Relaxed structures: Ti6TeS

The Te and S atoms of Ti6TeS were arranged in different patterns on the sites that they share. All patterns used one cell of 24 atoms with 6 of these sites, and the atoms and the lattice relaxed.

Ti6TeS (Amm2), Amm2 order with 0% unlike pairs, relaxed in r2SCAN:
{"group": "Amm2", "cell": {"a": 8.057, "b": 3.437, "c": 9.692}, "sites": [["S", "2b", 0.5, 0, 0.769], ["Te", "2a", 0, 0, 0.2347], ["Ti", "2a", 0, 0, 0.951], ["Ti", "2b", 0.5, 0, 0.0575], ["Ti", "4c", 0.2292, 0, 0.632], ["Ti", "4c", 0.308, 0, 0.3619]]}

Ti6TeS (Amm2), Amm2 order with 0% unlike pairs, relaxed in PBEsol:
{"group": "Amm2", "cell": {"a": 7.981, "b": 3.397, "c": 9.606}, "sites": [["S", "2b", 0.5, 0, 0.7661], ["Te", "2a", 0, 0, 0.237], ["Ti", "2a", 0, 0, 0.9532], ["Ti", "2b", 0.5, 0, 0.0577], ["Ti", "4c", 0.2287, 0, 0.6318], ["Ti", "4c", 0.3103, 0, 0.3612]]}

Ti6TeS (Amm2), Amm2 order with 0% unlike pairs, relaxed in r2SCAN+rVV10:
{"group": "Amm2", "cell": {"a": 8.039, "b": 3.427, "c": 9.658}, "sites": [["S", "2b", 0.5, 0, 0.7692], ["Te", "2a", 0, 0, 0.2345], ["Ti", "2a", 0, 0, 0.9508], ["Ti", "2b", 0.5, 0, 0.0575], ["Ti", "4c", 0.2292, 0, 0.6319], ["Ti", "4c", 0.3077, 0, 0.3621]]}

Ti6TeS (Amm2), Amm2 order with 67% unlike pairs, relaxed in r2SCAN:
{"group": "Amm2", "cell": {"a": 8.043, "b": 10.361, "c": 9.666}, "sites": [["S", "2b", 0.5, 0, 0.4345], ["S", "4d", 0, 0.1631, 0.3968], ["Te", "2a", 0, 0, 0.8935], ["Te", "4e", 0.5, 0.1664, 0.9314], ["Ti", "2a", 0, 0, 0.5989], ["Ti", "2b", 0.5, 0, 0.7035], ["Ti", "4c", 0.2023, 0, 0.3092], ["Ti", "4c", 0.2827, 0, 0.045], ["Ti", "4d", 0, 0.1715, 0.115], ["Ti", "4e", 0.5, 0.1557, 0.2249], ["Ti", "8f", 0.2039, 0.1824, 0.795], ["Ti", "8f", 0.2847, 0.1559, 0.5266]]}

Ti6TeS (Amm2), Amm2 order with 67% unlike pairs, relaxed in PBEsol:
{"group": "Amm2", "cell": {"a": 7.964, "b": 10.259, "c": 9.567}, "sites": [["S", "2b", 0.5, 0, 0.4327], ["S", "4d", 0, 0.1631, 0.3993], ["Te", "2a", 0, 0, 0.8948], ["Te", "4e", 0.5, 0.1662, 0.9294], ["Ti", "2a", 0, 0, 0.5992], ["Ti", "2b", 0.5, 0, 0.701], ["Ti", "4c", 0.201, 0, 0.3099], ["Ti", "4c", 0.2838, 0, 0.0457], ["Ti", "4d", 0, 0.1728, 0.1154], ["Ti", "4e", 0.5, 0.1546, 0.2241], ["Ti", "8f", 0.2022, 0.1836, 0.795], ["Ti", "8f", 0.2857, 0.1552, 0.5265]]}

Ti6TeS (Amm2), Amm2 order with 67% unlike pairs, relaxed in r2SCAN+rVV10:
{"group": "Amm2", "cell": {"a": 8.017, "b": 10.338, "c": 9.637}, "sites": [["S", "2a", 0, 0, 0.8991], ["S", "4e", 0.5, 0.1633, 0.9364], ["Te", "2b", 0.5, 0, 0.4399], ["Te", "4d", 0, 0.1663, 0.4017], ["Ti", "2a", 0, 0, 0.6296], ["Ti", "2b", 0.5, 0, 0.7343], ["Ti", "4c", 0.2174, 0, 0.2881], ["Ti", "4c", 0.2975, 0, 0.0241], ["Ti", "4d", 0, 0.1561, 0.1085], ["Ti", "4e", 0.5, 0.172, 0.219], ["Ti", "8f", 0.2154, 0.1561, 0.8066], ["Ti", "8f", 0.2961, 0.1822, 0.5385]]}

Ti6TeS (Pm), relaxed in PBEsol:
{"group": "Pm", "cell": {"a": 6.998, "b": 7.978, "c": 7.014, "beta": 94.36}, "sites": [["S", "1a", 0.0926, 0, 0.4361], ["S", "1b", 0.5658, 0.5, 0.8951], ["S", "1b", 0.9031, 0.5, 0.5605], ["Te", "1a", 0.4317, 0, 0.0939], ["Te", "1a", 0.7591, 0, 0.7656], ["Te", "1b", 0.2337, 0.5, 0.2334], ["Ti", "1a", 0.0449, 0, 0.0738], ["Ti", "1a", 0.3654, 0, 0.7024], ["Ti", "1a", 0.7298, 0, 0.3818], ["Ti", "1b", 0.2818, 0.5, 0.6243], ["Ti", "1b", 0.6263, 0.5, 0.2772], ["Ti", "1b", 0.9333, 0.5, 0.9259], ["Ti", "2c", 0.0341, 0.2138, 0.6845], ["Ti", "2c", 0.3098, 0.2985, 0.9484], ["Ti", "2c", 0.3507, 0.1985, 0.3805], ["Ti", "2c", 0.6402, 0.3124, 0.6358], ["Ti", "2c", 0.7017, 0.2301, 0.0335], ["Ti", "2c", 0.9602, 0.2851, 0.3128]]}

Ti6TeS (Pm), relaxed in r2SCAN+rVV10:
{"group": "Pm", "cell": {"a": 7.059, "b": 8.027, "c": 7.062, "beta": 94.26}, "sites": [["S", "1a", 0.0945, 0, 0.438], ["S", "1b", 0.5644, 0.5, 0.8922], ["S", "1b", 0.901, 0.5, 0.5594], ["Te", "1a", 0.4322, 0, 0.0968], ["Te", "1a", 0.7606, 0, 0.767], ["Te", "1b", 0.2334, 0.5, 0.2313], ["Ti", "1a", 0.0462, 0, 0.0724], ["Ti", "1a", 0.368, 0, 0.7053], ["Ti", "1a", 0.7293, 0, 0.3837], ["Ti", "1b", 0.2805, 0.5, 0.6213], ["Ti", "1b", 0.625, 0.5, 0.277], ["Ti", "1b", 0.9343, 0.5, 0.9272], ["Ti", "2c", 0.0337, 0.2147, 0.6859], ["Ti", "2c", 0.3092, 0.2969, 0.9482], ["Ti", "2c", 0.351, 0.2007, 0.3811], ["Ti", "2c", 0.6405, 0.3098, 0.6347], ["Ti", "2c", 0.7008, 0.2295, 0.0337], ["Ti", "2c", 0.9607, 0.2851, 0.3112]]}
